Relaxed structures from a DFT study of interstitial As in ZrO2 (P21/c)

They can include metastable forms and reference structures, such as a clean host or a free molecule. Learned potentials proposed many of the starting structures, and made any amorphous part.

A periodic cell (AsO48Zr24, charge -2, atomic moments summing to 0.8 μB), relaxed in r2SCAN:
73
Lattice="6.0144 -5.2253 -5.2696 6.0144 5.2253 -5.2696 3.4302 0 10.5104" pbc="T T T"
O 8.518 0.857 -7.099
Zr 10.252 -0.207 -6.825
Zr 7.345 -2.827 -6.41
Zr 7.321 2.38 -6.41
O 9.073 -1.754 -6.144
O 10.946 1.254 -5.451
O 6.238 -1.251 -5.191
O 11.31 -1.289 -5.157
O 6.267 3.943 -5.177
O 8.028 -3.374 -4.487
O 8.079 1.692 -4.514
Zr 9.79 -2.388 -4.163
Zr 9.813 2.831 -4.199
Zr 12.145 0.17 -3.797
Zr 6.867 0.194 -3.726
O 8.646 -0.819 -3.494
O 10.658 1.293 -2.867
O 5.311 -3.919 -2.794
O 5.254 1.366 -2.768
O 5.746 -1.439 -2.604
O 5.817 3.905 -2.554
O 10.951 -1.34 -2.529
O 7.714 -4.233 -1.985
O 12.878 0.891 -1.854
O 2.496 0.842 -1.804
As 8.732 2.495 -1.761
O 7.269 0.427 -1.694
Zr 4.251 -0.247 -1.554
Zr 14.56 -0.242 -1.553
Zr 9.328 -0.231 -1.542
Zr 6.475 -2.849 -1.168
Zr 6.351 2.422 -1.091
O 3.072 -1.792 -0.884
O 8.264 -1.841 -0.863
O 7.875 4.121 -0.522
O 4.816 1.229 -0.1
O 5.408 -1.293 0.046
O 10.203 1.094 -0.049
O 10.548 -1.345 0.104
O 7.26 -3.521 0.755
O 12.402 1.74 0.79
O 7.192 1.794 0.784
Zr 8.945 2.839 0.977
Zr 8.969 -2.415 1.06
Zr 0.914 0.246 1.473
Zr 6.047 0.208 1.463
Zr 11.206 0.182 1.511
O 2.749 -0.646 1.574
O 7.822 -0.839 1.723
O 12.94 -0.881 1.776
O 7.763 4.241 1.942
O 9.63 -3.89 2.47
O 4.493 1.383 2.495
O 9.615 1.356 2.488
O 5.107 -1.271 2.656
O 10.105 -1.346 2.712
O 10.143 3.885 2.702
O 6.813 0.893 3.399
Zr 3.406 -0.181 3.644
Zr 8.518 -0.204 3.685
Zr 5.583 -2.837 4.109
Zr 5.615 2.406 4.133
O 7.343 -1.738 4.38
O 7.336 3.501 4.463
O 9.204 -3.958 5.103
O 4.067 1.244 5.114
O 9.16 1.275 5.112
O 4.572 -1.265 5.354
O 6.371 1.74 6.061
Zr 8.083 -2.413 6.297
Zr 8.104 2.833 6.335
Zr 5.192 0.204 6.756
O 6.927 -0.856 7.017

A periodic cell (AsO48Zr24, charge -3), relaxed in r2SCAN:
73
Lattice="6.0144 -5.2253 -5.2696 6.0144 5.2253 -5.2696 3.4302 0 10.5104" pbc="T T T"
O 8.569 0.92 -7.079
Zr 10.262 -0.192 -6.765
Zr 7.358 -2.815 -6.289
Zr 7.378 2.396 -6.341
O 9.046 -1.696 -6.006
O 10.918 1.363 -5.401
O 11.279 -1.113 -5.198
O 6.236 -1.26 -5.108
O 6.279 3.923 -5.128
O 8.159 1.726 -4.513
O 8.099 -3.467 -4.364
Zr 9.839 -2.338 -4.054
Zr 4.674 2.858 -4.093
Zr 6.892 0.281 -3.757
Zr 12.098 0.294 -3.757
O 8.525 -0.868 -3.41
O 10.53 1.39 -2.777
O 5.347 -3.866 -2.734
O 5.298 1.349 -2.704
O 5.819 -1.311 -2.484
O 5.844 3.889 -2.483
O 10.663 -1.251 -2.334
O 7.696 1.108 -2.068
O 12.893 0.87 -1.895
O 2.523 0.887 -1.752
O 7.634 -4.365 -1.742
Zr 4.254 -0.161 -1.498
Zr 9.209 -0.095 -1.424
Zr 6.481 -2.789 -1.089
Zr 6.549 2.412 -0.961
O 8.313 3.432 -0.854
O 3.087 -1.701 -0.794
O 8.176 -1.694 -0.76
O 10.227 1.299 -0.162
O 4.924 1.346 -0.053
O 5.389 -1.176 0.139
O 10.49 -1.24 0.23
O 7.679 1.026 0.331
O 7.178 -3.358 0.836
O 12.436 1.725 0.814
Zr 9.134 2.795 1.026
Zr 3.849 -2.329 1.117
Zr 8.974 -2.37 1.176
Zr 11.237 0.215 1.544
O 8.557 4.886 1.46
Zr 0.893 0.208 1.55
Zr 6.147 0.334 1.586
O 2.625 -0.86 1.848
O 12.922 -0.895 1.909
As 6.847 3.014 1.942
O 7.758 -0.956 1.968
O 9.672 1.308 2.52
O 9.712 -3.743 2.618
O 4.372 1.319 2.585
O 4.977 -1.318 2.738
O 10.148 -1.29 2.815
O 10.276 3.833 2.772
O 6.737 0.735 3.638
Zr 8.555 4.946 3.598
Zr 3.412 -0.173 3.787
Zr 8.542 -0.225 3.781
Zr 5.685 -2.804 4.104
Zr 5.616 2.469 4.208
O 7.433 -1.82 4.464
O 7.289 3.653 4.663
O 9.223 -4.008 5.159
O 4.039 1.341 5.179
O 9.186 1.3 5.154
O 4.693 -1.232 5.308
O 6.356 1.765 6.145
Zr 8.098 -2.381 6.398
Zr 5.104 0.24 6.806
O 6.923 -0.848 7.078

A periodic cell (AsO48Zr24, charge +4, atomic moments summing to 0.8 μB), relaxed in r2SCAN:
73
Lattice="6.0144 -5.2253 -5.2696 6.0144 5.2253 -5.2696 3.4302 0 10.5104" pbc="T T T"
O 8.536 0.837 -7.104
Zr 10.285 -0.24 -6.832
Zr 7.453 2.425 -6.376
Zr 7.467 -2.826 -6.345
O 9.151 -1.766 -6.107
O 10.981 1.246 -5.4
O 11.461 -1.285 -5.217
O 6.3 3.958 -5.165
O 6.24 -1.224 -5.143
O 8.161 1.765 -4.459
O 8.104 -3.444 -4.422
Zr 9.875 -2.409 -4.191
Zr 9.88 2.837 -4.219
Zr 12.082 0.127 -3.817
Zr 6.958 0.227 -3.777
O 8.739 -0.798 -3.556
O 5.322 -3.886 -2.79
O 5.368 1.342 -2.778
O 10.562 1.344 -2.758
O 5.859 -1.365 -2.571
O 11.065 -1.324 -2.599
O 5.833 3.886 -2.564
O 12.942 1.028 -1.941
O 7.638 -4.402 -1.814
O 7.668 0.817 -1.821
O 2.565 0.864 -1.849
Zr 9.447 -0.087 -1.708
Zr 4.311 -0.202 -1.575
Zr 6.395 -2.857 -1.216
Zr 6.503 2.401 -1.151
O 8.315 -1.855 -1.123
Zr 11.493 2.436 -1.034
O 3.159 -1.756 -0.867
O 8.288 3.42 -0.895
O 4.929 1.261 -0.154
O 10.049 1.243 -0.122
O 5.474 -1.284 0.04
O 10.547 -1.296 -0.031
As 9.189 -2.418 0.24
O 7.296 -3.409 0.767
O 12.386 1.733 0.755
O 7.228 1.787 0.803
Zr 8.953 2.836 1.069
Zr 6.063 0.219 1.434
Zr 0.92 0.215 1.501
Zr 11.231 0.215 1.534
O 7.839 -0.852 1.695
O 2.678 -0.846 1.744
O 12.905 -0.914 1.778
O 7.827 4.381 1.785
O 9.67 -3.963 2.519
O 4.534 1.335 2.468
O 9.66 1.354 2.5
Zr 8.098 -2.679 2.555
O 5.018 -1.375 2.683
O 10.17 3.861 2.705
O 10.011 -1.401 2.836
O 6.866 0.825 3.368
Zr 3.362 -0.248 3.617
Zr 8.669 4.909 3.738
Zr 8.665 -0.029 3.759
Zr 5.788 2.367 4.011
O 7.401 -1.761 4.277
O 7.403 3.495 4.398
O 4.029 1.343 5.018
O 9.212 -3.935 5.072
O 9.268 1.344 5.144
O 4.543 -1.207 5.322
O 6.386 1.726 5.964
Zr 8.15 -2.402 6.321
Zr 8.129 2.825 6.356
Zr 5.277 0.217 6.774
O 6.963 -0.877 6.992

A periodic cell (AsO96Zr48, charge -3), relaxed in r2SCAN:
145
Lattice="-4.2916 10.4506 -5.2504 -4.2916 -10.4506 -5.2504 -6.8758 0 10.5295" pbc="T T T"
Zr -7.677 0.213 -9.007
O -8.758 -1.344 -7.76
O -6.94 -4.372 -7.05
O -6.926 0.865 -7.064
Zr -10.274 -0.157 -6.765
Zr -7.903 2.539 -6.428
Zr -8.085 -2.82 -6.344
O -6.359 -1.757 -6.089
O -6.471 3.785 -5.702
O -4.55 -9.2 -5.388
O -4.625 -4.018 -5.372
O -9.625 1.331 -5.397
O -4.551 1.344 -5.368
O -4.536 6.486 -5.341
O -9.146 -1.224 -5.131
O -7.286 1.745 -4.477
O -7.349 -3.449 -4.407
O -7.347 6.963 -4.44
Zr -5.616 8.037 -4.151
Zr -5.648 -7.632 -4.148
Zr -10.743 -2.368 -4.126
Zr -5.578 -2.377 -4.148
Zr -5.589 2.886 -4.083
Zr -8.494 0.278 -3.757
Zr -3.537 -5.065 -3.671
Zr -8.534 -4.984 -3.715
Zr -3.379 0.242 -3.725
Zr -8.523 5.437 -3.709
Zr -3.395 5.457 -3.742
O -6.838 -6.083 -3.453
O -11.937 -0.859 -3.44
O -6.784 -0.859 -3.446
O -6.844 4.308 -3.272
O -4.924 -9.091 -2.789
O -10.104 -3.864 -2.709
O -5.062 -3.831 -2.684
O -10.096 1.349 -2.746
O -4.948 1.353 -2.702
O -4.962 6.573 -2.727
O -4.627 -6.538 -2.48
O -9.608 -1.324 -2.492
O -4.469 -1.307 -2.504
O -9.612 3.884 -2.507
O -4.461 3.9 -2.48
O -7.821 -4.352 -1.783
O -2.697 -4.383 -1.81
O -12.962 0.79 -1.821
O -7.751 0.905 -1.828
O -2.64 0.875 -1.786
O -7.73 6.146 -1.803
Zr -6.102 -5.423 -1.474
Zr -11.194 -0.208 -1.513
Zr -6.057 -0.21 -1.518
Zr -6.052 5.008 -1.47
Zr -8.978 -2.81 -1.082
Zr -3.821 -2.827 -1.122
Zr -8.987 2.415 -1.07
Zr -3.829 2.385 -1.083
Zr -8.881 7.661 -1.099
O -12.278 3.271 -0.983
O -7.264 -6.959 -0.798
O -2.07 -1.761 -0.844
O -12.338 -1.75 -0.792
O -7.233 -1.729 -0.808
O -7.221 3.478 -0.757
O -2.103 3.47 -0.826
O -7.168 8.776 -0.786
O -10.284 6.541 -0.172
O -10.53 -3.954 -0.076
O -5.39 -3.939 -0.1
O -10.513 1.234 -0.09
O -5.392 1.26 -0.086
O -5.365 6.517 -0.09
O -10.053 -6.496 0.135
O -4.923 -6.461 0.129
O -4.898 -1.269 0.126
O -9.929 3.892 0.117
O -4.903 3.964 0.142
O -10.037 -1.28 0.154
O -13.328 1.595 0.704
O -8.211 -8.716 0.831
O -8.195 -3.478 0.809
O -8.181 1.698 0.848
O -3.079 1.741 0.83
O -13.358 -3.478 0.87
O -8.124 6.975 0.865
Zr -6.469 -7.61 1.108
Zr -11.619 -2.394 1.149
Zr -6.468 -2.402 1.116
Zr -11.721 2.843 1.119
Zr -6.486 2.834 1.137
Zr -9.387 -4.989 1.546
Zr -4.242 0.208 1.547
Zr -9.421 5.446 1.538
Zr -9.393 0.217 1.556
O -7.649 -6.066 1.796
O -12.815 -0.886 1.839
O -7.659 -0.894 1.85
O -2.498 -0.862 1.803
O -7.66 4.352 1.836
O -11.002 -3.89 2.549
O -5.785 -3.878 2.496
O -10.951 1.334 2.54
O -5.818 1.33 2.545
O -13.262 3.487 2.476
O -5.318 -1.33 2.75
O -10.827 6.688 2.663
O -10.482 -6.556 2.756
O -10.487 -1.359 2.782
O -10.457 3.87 2.79
O -5.329 3.874 2.756
O -10.491 9.146 2.774
O -8.639 -4.281 3.389
O -3.464 0.889 3.447
O -8.647 0.836 3.503
O -8.599 6.09 3.498
Zr -12.118 4.972 3.65
Zr -12.078 -5.466 3.744
Zr -12.064 -0.184 3.744
Zr -6.908 5.013 3.745
Zr -6.915 -5.429 3.765
Zr -6.915 -0.249 3.766
Zr -9.807 -8.09 4.127
Zr -9.871 -2.828 4.236
Zr -9.834 2.407 4.176
Zr -4.682 2.385 4.172
Zr -9.807 7.638 4.203
O -8.067 3.459 4.441
O -8.09 -1.814 4.462
O -6.258 1.262 5.154
O -10.998 -1.142 5.346
O -10.948 -6.558 5.392
O -5.78 -1.271 5.378
O -10.886 3.95 5.403
O -10.919 9.172 5.396
As -8.033 -5.049 6.137
O -9.086 1.776 6.114
O -9.58 -3.013 6.298
Zr -7.437 -2.445 6.39
Zr -7.337 2.842 6.366
Zr -5.119 0.185 6.779
O -8.486 -0.763 7.06
O -8.524 4.362 7.064
O -6.673 1.37 7.771
Zr -7.771 -0.218 8.992

A periodic cell (AsO96Zr48, charge -1), relaxed in r2SCAN:
145
Lattice="-4.2916 10.4506 -5.2504 -4.2916 -10.4506 -5.2504 -6.8758 0 10.5295" pbc="T T T"
Zr -7.794 0.066 -8.814
O -8.926 -1.348 -7.675
O -6.887 -4.311 -7.075
O -6.899 0.893 -7.092
Zr -10.431 -0.19 -6.722
Zr -8.034 -2.792 -6.344
Zr -8.126 2.389 -6.342
O -6.398 3.498 -6.029
O -6.504 -1.541 -5.752
O -4.532 -3.948 -5.368
O -9.651 1.26 -5.37
O -4.514 1.252 -5.358
O -4.568 6.436 -5.362
O -4.571 -9.192 -5.335
O -9.236 -1.272 -5.102
O -4.189 9.053 -5.072
O -7.285 1.678 -4.469
O -7.39 6.891 -4.455
O -7.306 -3.534 -4.445
Zr -5.595 -7.64 -4.158
Zr -10.77 -2.392 -4.125
Zr -5.598 -2.4 -4.083
Zr -5.609 2.826 -4.135
Zr -5.713 8.009 -4.116
Zr -8.45 0.184 -3.758
Zr -8.522 -4.993 -3.716
Zr -3.377 -5.017 -3.727
Zr -3.369 0.215 -3.713
Zr -8.58 5.396 -3.708
Zr -3.383 5.438 -3.729
O -6.826 -6.14 -3.406
O -11.982 -0.882 -3.377
O -6.836 4.309 -3.403
O -6.815 -0.955 -3.291
O -9.944 1.343 -2.799
O -5 -9.104 -2.704
O -10.124 -3.88 -2.726
O -4.955 -3.913 -2.718
O -4.94 1.336 -2.732
O -4.944 6.559 -2.742
O -4.476 -6.577 -2.494
O -9.59 -1.355 -2.522
O -4.457 -1.354 -2.495
O -9.664 3.887 -2.471
O -4.481 3.886 -2.504
O -12.542 1.518 -2.332
O -2.627 -4.355 -1.817
O -7.777 -4.326 -1.81
O -7.719 0.905 -1.796
O -2.603 0.887 -1.82
O -7.767 6.133 -1.814
Zr -11.07 -0.061 -1.662
Zr -6.079 -5.473 -1.5
Zr -6.046 -0.235 -1.477
Zr -6.025 5.045 -1.517
Zr -3.836 -2.868 -1.095
Zr -8.998 -2.82 -1.069
Zr -8.884 2.437 -1.107
Zr -3.802 2.395 -1.1
Zr -8.986 7.623 -1.088
O -12.393 -1.85 -0.881
O -7.3 -6.927 -0.766
O -7.26 -1.731 -0.754
O -2.147 -1.743 -0.813
O -2.093 3.516 -0.804
O -7.209 3.55 -0.769
O -7.307 8.767 -0.753
O -10.414 1.392 -0.15
O -10.559 -3.96 -0.09
O -5.423 -3.991 -0.095
O -5.379 1.285 -0.103
O -10.555 6.523 -0.097
O -5.362 6.536 -0.12
As -12.908 -0.012 -0.033
O -10.066 -6.506 0.14
O -10.031 -1.256 0.104
O -4.925 -1.292 0.127
O -10.033 4.006 0.142
O -4.885 3.983 0.12
O -4.955 -6.547 0.158
O -8.089 -8.947 0.498
O -8.216 -3.513 0.829
O -8.161 1.742 0.84
O -3.043 1.723 0.773
O -8.207 6.956 0.818
O -13.368 1.82 0.901
Zr -6.599 -7.679 1.142
Zr -6.502 -2.4 1.125
Zr -11.718 -2.345 1.127
Zr -11.585 2.882 1.141
Zr -6.469 2.86 1.12
Zr -9.426 -4.996 1.541
Zr -9.413 0.233 1.502
Zr -4.256 0.229 1.499
Zr -9.39 5.462 1.539
O -7.714 -6.132 1.85
O -7.699 -0.889 1.844
O -2.584 -0.915 1.826
O -7.676 4.353 1.839
O -12.818 4.352 1.871
O -13.174 -1.441 2.343
O -10.98 -3.86 2.528
O -5.826 -3.888 2.53
O -10.993 1.334 2.51
O -5.846 1.345 2.518
O -10.993 6.564 2.531
O -10.553 -1.305 2.738
O -5.354 3.904 2.742
O -10.5 -6.583 2.77
O -5.364 -1.34 2.759
O -10.487 3.874 2.773
O -10.487 9.102 2.79
O -3.48 0.955 3.301
O -8.647 -4.322 3.443
O -8.656 0.877 3.449
O -8.669 6.074 3.447
Zr -6.935 -0.22 3.741
Zr -12.052 -5.453 3.761
Zr -6.925 -5.436 3.758
Zr -12.097 -0.276 3.798
Zr -12.087 4.979 3.768
Zr -6.93 5.012 3.753
Zr -4.708 2.389 4.102
Zr -9.748 -8.097 4.162
Zr -9.839 -2.83 4.163
Zr -9.832 2.375 4.175
Zr -9.896 7.557 4.16
O -8.125 -1.719 4.467
O -8.106 3.486 4.475
O -8.129 -6.85 4.559
O -6.26 1.289 5.157
O -10.916 -6.493 5.392
O -10.922 -1.291 5.397
O -5.789 -1.251 5.387
O -10.917 3.925 5.403
O -9.062 6.87 6.008
O -9.076 -3.494 6.078
O -9.054 1.716 6.089
Zr -7.351 -2.379 6.381
Zr -7.344 2.83 6.388
Zr -5.08 0.276 6.762
O -8.525 -0.88 7.106
O -8.539 4.326 7.107
O -6.617 1.305 7.813
Zr -7.764 -0.235 9.057

A periodic cell (AsO96Zr48, charge +1), relaxed in r2SCAN:
145
Lattice="-4.2916 10.4506 -5.2504 -4.2916 -10.4506 -5.2504 -6.8758 0 10.5295" pbc="T T T"
Zr -7.912 0.155 -8.89
O -8.839 -1.354 -7.714
O -6.933 -4.35 -7.054
O -6.979 0.837 -7.063
Zr -10.406 -0.218 -6.716
Zr -8.115 2.398 -6.352
Zr -8.114 -2.832 -6.329
O -6.38 -1.738 -6.07
O -6.371 3.471 -6.081
O -4.527 -3.952 -5.372
O -9.68 1.267 -5.353
O -4.536 1.263 -5.38
O -4.576 -9.174 -5.33
O -4.557 6.452 -5.348
O -9.21 -1.27 -5.127
O -4.213 9.09 -5.09
O -7.358 -3.476 -4.42
O -7.34 1.752 -4.442
O -7.406 6.943 -4.438
Zr -5.613 -2.398 -4.153
Zr -5.655 -7.604 -4.14
Zr -10.774 -2.4 -4.127
Zr -5.614 2.839 -4.147
Zr -5.708 8.013 -4.121
Zr -8.484 0.216 -3.763
Zr -8.546 -5.001 -3.712
Zr -3.378 -4.999 -3.724
Zr -3.389 0.214 -3.724
Zr -8.558 5.425 -3.712
Zr -3.392 5.437 -3.727
O -6.771 -0.858 -3.457
O -6.812 -6.081 -3.438
O -11.912 -0.84 -3.416
O -6.809 4.351 -3.435
O -10.052 1.35 -2.766
O -5.06 -9.077 -2.697
O -10.126 -3.885 -2.712
O -4.968 -3.887 -2.742
O -4.956 1.348 -2.741
O -4.963 6.566 -2.724
O -4.472 -6.568 -2.518
O -9.538 -1.376 -2.533
O -4.475 -1.35 -2.515
O -9.635 3.882 -2.506
O -4.475 3.886 -2.509
O -7.786 -4.372 -1.791
O -2.644 -4.368 -1.805
O -7.768 0.862 -1.81
O -2.64 0.873 -1.8
O -12.869 0.954 -1.809
O -7.789 6.097 -1.794
Zr -10.982 -0.16 -1.588
Zr -6.051 -5.453 -1.518
Zr -6.042 -0.221 -1.515
Zr -6.041 5.023 -1.517
Zr -8.942 -2.849 -1.09
Zr -3.848 -2.845 -1.108
Zr -8.891 2.434 -1.109
Zr -3.825 2.397 -1.096
Zr -8.985 7.609 -1.083
O -12.391 -1.828 -0.865
O -7.241 -6.977 -0.809
O -7.219 -1.755 -0.816
O -2.146 -1.753 -0.824
O -7.192 3.505 -0.791
O -2.087 3.485 -0.818
O -7.26 8.697 -0.786
O -10.541 -3.969 -0.088
O -5.422 -3.974 -0.105
O -5.392 1.27 -0.107
O -10.386 1.358 -0.14
O -10.557 6.508 -0.089
O -5.399 6.501 -0.094
As -12.88 0.002 0.027
O -10.071 -6.501 0.142
O -4.908 -6.504 0.115
O -10.019 -1.279 0.1
O -4.914 -1.272 0.127
O -10.04 3.997 0.118
O -4.884 3.971 0.126
O -8.217 -8.716 0.839
O -13.365 -3.491 0.843
O -8.218 -3.488 0.838
O -8.161 1.751 0.845
O -3.087 1.753 0.836
O -13.368 1.818 0.912
O -8.225 6.978 0.851
Zr -6.484 -7.622 1.1
Zr -11.576 -2.484 1.118
Zr -6.481 -2.399 1.117
Zr -6.458 2.843 1.129
Zr -11.581 2.875 1.121
Zr -9.379 -5.022 1.544
Zr -9.374 0.232 1.515
Zr -4.264 0.219 1.536
Zr -9.393 5.455 1.546
O -7.664 -6.103 1.824
O -7.665 -0.874 1.821
O -2.538 -0.864 1.83
O -12.796 4.381 1.816
O -7.661 4.367 1.826
O -12.896 -0.953 1.856
O -10.969 -3.899 2.535
O -5.832 -3.888 2.53
O -10.992 1.328 2.494
O -5.831 1.348 2.536
O -10.988 6.575 2.544
O -10.522 -1.355 2.733
O -10.505 -6.554 2.764
O -5.35 -1.351 2.762
O -10.485 3.874 2.756
O -5.338 3.885 2.763
O -10.481 9.121 2.807
O -8.652 -4.355 3.468
O -8.662 0.859 3.453
O -3.536 0.857 3.477
O -8.678 6.065 3.484
Zr -6.915 -5.439 3.748
Zr -6.917 -0.216 3.745
Zr -6.928 4.997 3.744
Zr -12.094 -5.43 3.756
Zr -12.072 -0.212 3.756
Zr -12.08 4.994 3.754
Zr -9.897 -7.969 4.179
Zr -9.827 -2.822 4.172
Zr -9.831 2.385 4.165
Zr -4.694 2.396 4.174
Zr -9.889 7.574 4.179
O -8.109 -6.961 4.458
O -8.099 -1.736 4.459
O -8.095 3.461 4.451
O -6.261 1.261 5.172
O -10.932 -6.484 5.388
O -10.922 -1.262 5.378
O -5.771 -1.265 5.401
O -10.916 3.94 5.389
O -9.088 -3.464 6.098
O -9.084 1.733 6.091
Zr -7.351 -2.387 6.385
Zr -7.356 2.82 6.378
Zr -5.11 0.211 6.794
O -8.52 -0.862 7.098
O -8.531 4.353 7.082
O -6.66 1.353 7.817
Zr -7.808 -0.235 9.035

A periodic cell (AsO96Zr48, charge +3), relaxed in r2SCAN:
145
Lattice="-4.2916 10.4506 -5.2504 -4.2916 -10.4506 -5.2504 -6.8758 0 10.5295" pbc="T T T"
Zr -7.686 0.208 -8.972
O -8.792 -1.346 -7.759
O -6.969 -4.388 -7.024
O -6.955 0.854 -7.025
Zr -10.336 -0.203 -6.769
Zr -8.122 -2.827 -6.344
Zr -8.106 2.41 -6.345
O -6.356 -1.792 -6.095
O -6.368 3.489 -6.075
O -4.546 -9.189 -5.357
O -4.585 -3.987 -5.358
O -9.688 1.294 -5.359
O -4.538 6.491 -5.362
O -4.542 1.263 -5.348
O -9.2 -1.247 -5.136
O -7.399 -3.45 -4.383
O -7.391 1.8 -4.4
Zr -5.63 2.848 -4.162
Zr -5.626 -7.652 -4.145
Zr -10.764 -2.377 -4.125
Zr -5.667 -2.396 -4.139
Zr -5.621 8.05 -4.143
Zr -3.382 -5.053 -3.761
Zr -8.567 -5.012 -3.713
Zr -8.56 0.236 -3.742
Zr -3.362 0.211 -3.749
Zr -8.485 5.452 -3.706
Zr -3.403 5.451 -3.723
O -6.818 -6.097 -3.457
O -6.772 -0.777 -3.524
O -11.946 -0.858 -3.413
O -6.8 4.378 -3.437
O -4.926 -3.897 -2.784
O -4.978 -9.118 -2.73
O -10.142 -3.879 -2.708
O -10.114 1.341 -2.72
O -4.956 1.362 -2.743
O -4.976 6.575 -2.734
O -4.463 -1.344 -2.573
O -4.482 -6.587 -2.533
O -9.613 -1.358 -2.5
O -9.619 3.852 -2.488
O -4.484 3.873 -2.508
O -2.588 -4.389 -1.867
O -7.82 -4.375 -1.758
O -7.798 0.821 -1.78
O -2.656 0.837 -1.809
O -12.95 0.862 -1.759
O -7.753 6.126 -1.808
Zr -6.002 -0.08 -1.655
Zr -6.074 -5.467 -1.588
Zr -11.21 -0.213 -1.497
Zr -6.034 5.003 -1.504
Zr -3.646 -2.838 -1.257
Zr -9.079 -2.864 -1.118
Zr -8.957 2.37 -1.074
Zr -3.812 2.392 -1.083
O -7.123 -1.854 -1.044
Zr -8.905 7.632 -1.038
O -2.016 -1.756 -0.866
O -7.217 -6.975 -0.819
O -12.38 -1.758 -0.792
O -2.087 3.437 -0.816
O -7.229 3.469 -0.819
O -7.233 8.737 -0.776
O -5.368 -3.879 -0.252
O -10.595 -3.981 -0.098
O -10.56 1.271 -0.091
O -5.399 1.25 -0.095
O -10.554 6.494 -0.103
O -5.405 6.495 -0.09
O -4.845 -1.263 -0.021
O -10.072 -6.497 0.126
O -4.922 -6.409 0.107
O -10.052 -1.274 0.12
O -10.06 3.937 0.133
O -4.907 3.954 0.124
As -6.174 -2.396 0.316
O -3.083 -3.482 0.739
O -8.2 -8.695 0.841
O -3.087 1.717 0.849
O -13.387 -3.467 0.872
O -8.362 -3.433 0.864
O -13.395 1.745 0.858
O -8.239 1.761 0.855
O -8.224 6.994 0.865
Zr -6.476 -7.609 1.116
Zr -11.654 -2.396 1.13
Zr -11.655 2.812 1.135
Zr -6.499 2.835 1.107
Zr -9.472 -5.084 1.535
Zr -9.405 5.446 1.549
Zr -9.443 0.24 1.551
Zr -4.261 0.219 1.584
O -7.684 -6.092 1.843
O -12.812 -0.851 1.831
O -2.573 -0.914 1.825
O -7.721 -0.787 1.84
O -12.806 4.345 1.82
O -7.67 4.37 1.806
Zr -7.394 -2.681 2.501
O -10.985 6.578 2.53
O -5.814 -3.987 2.598
O -10.98 -3.907 2.573
O -11.008 1.347 2.555
O -5.842 1.352 2.56
O -5.35 3.882 2.748
O -10.497 -6.562 2.764
O -10.49 -1.369 2.758
O -10.485 3.877 2.755
O -10.495 9.107 2.782
O -5.469 -1.369 2.889
O -8.552 -4.21 3.384
O -8.695 0.871 3.513
O -3.52 0.86 3.456
O -8.682 6.075 3.474
Zr -12.028 4.994 3.745
Zr -6.956 4.985 3.737
Zr -6.862 -5.555 3.787
Zr -12.119 -5.465 3.755
Zr -12.096 -0.207 3.755
Zr -6.902 -0.041 3.818
Zr -9.85 -8.065 4.186
Zr -10.006 -2.829 4.242
Zr -9.858 2.407 4.188
Zr -4.655 2.431 4.177
Zr -9.836 7.628 4.186
O -8.063 -1.8 4.306
O -8.136 -6.956 4.466
O -8.105 3.465 4.457
O -6.233 1.33 5.199
O -10.941 -6.51 5.376
O -10.927 -1.282 5.367
O -5.825 -1.227 5.439
O -10.923 3.96 5.39
O -10.928 9.184 5.407
O -9.098 -3.483 6.047
O -9.089 1.759 6.112
Zr -7.324 -2.413 6.386
Zr -7.37 2.832 6.388
Zr -5.09 0.228 6.819
O -8.512 -0.87 7.017
O -8.533 4.371 7.083
O -6.691 1.351 7.8
Zr -7.752 -0.191 8.989
